Relaxed structures: Ta2AgF12

In Ta2AgF12, every F atom was replaced by Cl or Br. Each began in the structure of Ta2AgF12, and the atoms and the lattice relaxed within its symmetry.

Ta2AgF12 (P-1), relaxed in vdW-DF3-opt2 (Quantum ESPRESSO):
{"group": "P-1", "cell": {"a": 5.083, "b": 5.497, "c": 8.959, "alpha": 75.98, "beta": 87.88, "gamma": 64.93}, "sites": [["Ag", "1a", 0, 0, 0], ["F", "2i", 0.1669, 0.2512, 0.2723], ["F", "2i", 0.184, 0.2804, 0.6259], ["F", "2i", 0.2007, 0.2751, 0.9256], ["F", "2i", 0.2836, 0.7375, 0.866], ["F", "2i", 0.2919, 0.751, 0.548], ["F", "2i", 0.3571, 0.6936, 0.224], ["Ta", "2i", 0.2324, 0.5239, 0.7238]]}

Ta2AgF12 (P-1), relaxed in HSE06+D3(BJ) (our DFT code):
{"group": "P-1", "cell": {"a": 5.172, "b": 5.545, "c": 9.074, "alpha": 75.97, "beta": 87.37, "gamma": 63.57}, "sites": [["Ag", "1a", 0, 0, 0], ["F", "2i", 0.1681, 0.2654, 0.2721], ["F", "2i", 0.1921, 0.2779, 0.6254], ["F", "2i", 0.194, 0.264, 0.9198], ["F", "2i", 0.2613, 0.7266, 0.8679], ["F", "2i", 0.2848, 0.7432, 0.5564], ["F", "2i", 0.3699, 0.7024, 0.2196], ["Ta", "2i", 0.2274, 0.5159, 0.725]]}

Ta2AgF12 (P-1), relaxed in LDA (SIESTA):
{"group": "P-1", "cell": {"a": 4.868, "b": 5.278, "c": 8.586, "alpha": 76.81, "beta": 88.99, "gamma": 66.85}, "sites": [["Ag", "1a", 0, 0, 0], ["F", "2i", 0.161, 0.2336, 0.2722], ["F", "2i", 0.175, 0.2802, 0.6237], ["F", "2i", 0.2063, 0.2884, 0.9296], ["F", "2i", 0.3029, 0.7584, 0.5394], ["F", "2i", 0.3089, 0.7499, 0.8666], ["F", "2i", 0.344, 0.6817, 0.2271], ["Ta", "2i", 0.2386, 0.5321, 0.7212]]}

Ta2AgCl12 (P-1), relaxed in rVV10 (our DFT code):
{"group": "P-1", "cell": {"a": 6.225, "b": 6.579, "c": 10.736, "alpha": 74.58, "beta": 87.06, "gamma": 63.91}, "sites": [["Ag", "1a", 0, 0, 0], ["Cl", "2i", 0.1765, 0.2536, 0.2739], ["Cl", "2i", 0.2025, 0.2597, 0.6313], ["Cl", "2i", 0.2191, 0.2573, 0.9498], ["Cl", "2i", 0.2833, 0.7623, 0.5495], ["Cl", "2i", 0.2996, 0.7379, 0.873], ["Cl", "2i", 0.3408, 0.7083, 0.2273], ["Ta", "2i", 0.2323, 0.5142, 0.7322]]}

Ta2AgCl12 (P-1), relaxed in HSE06+D3(BJ) (our DFT code):
{"group": "P-1", "cell": {"a": 6.22, "b": 6.502, "c": 10.674, "alpha": 74.68, "beta": 86.41, "gamma": 64.3}, "sites": [["Ag", "1a", 0, 0, 0], ["Cl", "2i", 0.1703, 0.2593, 0.2684], ["Cl", "2i", 0.2005, 0.2618, 0.6329], ["Cl", "2i", 0.2159, 0.252, 0.9483], ["Cl", "2i", 0.2828, 0.7614, 0.5541], ["Cl", "2i", 0.2916, 0.7329, 0.8784], ["Cl", "2i", 0.3534, 0.7022, 0.2261], ["Ta", "2i", 0.2305, 0.5137, 0.7338]]}

Ta2AgBr12 (P-1), relaxed in rVV10 (our DFT code) (doubtful: two programs disagree under rVV10):
{"group": "P-1", "cell": {"a": 6.58, "b": 6.977, "c": 11.359, "alpha": 74.62, "beta": 87.53, "gamma": 63.55}, "sites": [["Ag", "1a", 0, 0, 0], ["Br", "2i", 0.1848, 0.2489, 0.2782], ["Br", "2i", 0.2046, 0.2537, 0.6307], ["Br", "2i", 0.2211, 0.2585, 0.9519], ["Br", "2i", 0.2846, 0.7612, 0.5471], ["Br", "2i", 0.3026, 0.7395, 0.8724], ["Br", "2i", 0.3316, 0.7133, 0.2265], ["Ta", "2i", 0.231, 0.5124, 0.7327]]}

Ta2AgBr12 (P-1), relaxed in vdW-DF3-opt2 (Quantum ESPRESSO):
{"group": "P-1", "cell": {"a": 6.543, "b": 6.917, "c": 11.292, "alpha": 74.66, "beta": 87.43, "gamma": 63.69}, "sites": [["Ag", "1a", 0, 0, 0], ["Br", "2i", 0.1835, 0.2501, 0.2765], ["Br", "2i", 0.203, 0.2536, 0.6325], ["Br", "2i", 0.2187, 0.257, 0.9518], ["Br", "2i", 0.2848, 0.7588, 0.549], ["Br", "2i", 0.2989, 0.7383, 0.874], ["Br", "2i", 0.3364, 0.7115, 0.2245], ["Ta", "2i", 0.2299, 0.512, 0.7341]]}

Ta2AgBr12 (P-1), relaxed in HSE06+D3(BJ) (our DFT code):
{"group": "P-1", "cell": {"a": 6.499, "b": 6.85, "c": 11.209, "alpha": 74.79, "beta": 87.21, "gamma": 64.02}, "sites": [["Ag", "1a", 0, 0, 0], ["Br", "2i", 0.1809, 0.2504, 0.2745], ["Br", "2i", 0.201, 0.2557, 0.6321], ["Br", "2i", 0.2178, 0.2562, 0.9511], ["Br", "2i", 0.2852, 0.7606, 0.5497], ["Br", "2i", 0.2978, 0.7375, 0.8761], ["Br", "2i", 0.3415, 0.7069, 0.2247], ["Ta", "2i", 0.2291, 0.5137, 0.7333]]}

Ta2AgBr12 (P-1), relaxed in LDA (SIESTA):
{"group": "P-1", "cell": {"a": 6.359, "b": 6.777, "c": 10.973, "alpha": 74.64, "beta": 88.08, "gamma": 63.01}, "sites": [["Ag", "1a", 0, 0, 0], ["Br", "2i", 0.1917, 0.2442, 0.2805], ["Br", "2i", 0.2067, 0.2481, 0.6321], ["Br", "2i", 0.2247, 0.26, 0.9554], ["Br", "2i", 0.2844, 0.7589, 0.5454], ["Br", "2i", 0.3077, 0.7411, 0.8712], ["Br", "2i", 0.3197, 0.7199, 0.2259], ["Ta", "2i", 0.2319, 0.5098, 0.7352]]}
